Relaxed structures: CuMnO2

In CuMnO2, one Cu atom in 8 was replaced by Li or Ag. All runs used one cell of 32 atoms, in which the atoms and the lattice relaxed.

Li substituting for Cu in CuMnO2 (P-1), 1 in 8, spin-polarized, relaxed in PBEsol (Quantum ESPRESSO):
32
Lattice="-1.3538 -4.2654 -5.7004 -4.147 2.8545 -5.6996 4.1108 4.2313 -5.6632" pbc="T T T"
Cu -2.211 1.37 -14.225
O -2.009 1.401 -12.412
O 0.749 2.815 -12.39
Mn -5.473 -1.415 -11.377
Mn -2.757 -0.016 -11.364
Mn -0.001 1.413 -11.395
Mn -0.019 4.228 -11.38
O -3.508 -1.418 -10.369
O -0.795 2.828 -10.353
O -0.749 -0.004 -10.346
O -3.535 1.428 -10.345
O 1.969 1.39 -10.345
O -0.803 5.664 -10.348
Li -3.437 -1.418 -8.548
Cu -0.548 0.026 -8.533
Cu 1.927 1.409 -8.526
Cu -3.45 1.549 -8.538
Cu -0.701 2.832 -8.529
Cu 2.044 4.112 -8.52
O -0.581 -2.847 -6.715
O -0.602 -0.001 -6.71
O -3.366 1.425 -6.73
O 2.124 1.389 -6.716
O -0.61 2.835 -6.705
O 2.13 4.234 -6.713
Mn -1.396 -1.419 -5.719
Mn 1.372 -0.022 -5.679
Mn -1.386 1.434 -5.678
Mn 1.37 2.83 -5.68
O -2.15 0.006 -4.666
O 0.618 1.419 -4.643
Cu 0.815 1.399 -2.833

Ag substituting for Cu in CuMnO2 (P-1), 1 in 8, spin-polarized, relaxed in PBEsol (Quantum ESPRESSO):
32
Lattice="-1.3402 -4.2597 -5.7735 -4.1313 2.8557 -5.77 4.0967 4.2226 -5.7412" pbc="T T T"
Cu -2.039 1.441 -14.408
O -1.95 1.436 -12.584
O 0.805 2.809 -12.37
Mn -2.733 0.01 -11.609
Mn -2.747 2.84 -11.529
Mn -0.012 4.253 -11.452
Mn -0.001 1.389 -11.445
O -3.538 -1.41 -10.683
O -0.783 -0.038 -10.469
O -3.497 1.414 -10.511
O -0.79 5.691 -10.46
O 2.024 1.38 -10.441
O -0.807 2.831 -10.45
Ag -3.415 -1.412 -8.656
Cu -3.473 1.427 -8.673
Cu -0.693 -0.042 -8.645
Cu 2.1 1.393 -8.614
Cu -0.696 2.829 -8.64
Cu 2.079 4.23 -8.607
O -0.626 -2.838 -6.843
O -0.603 -0.033 -6.82
O -3.401 1.402 -6.842
O 2.141 1.398 -6.784
O -0.586 2.827 -6.83
O 2.104 4.244 -6.769
Mn -1.38 1.406 -5.828
Mn 1.354 2.818 -5.751
Mn 4.078 4.223 -5.773
Mn -1.34 -1.421 -5.737
O -2.088 0.033 -4.697
O 0.597 1.404 -4.725
Cu 0.637 1.409 -2.895
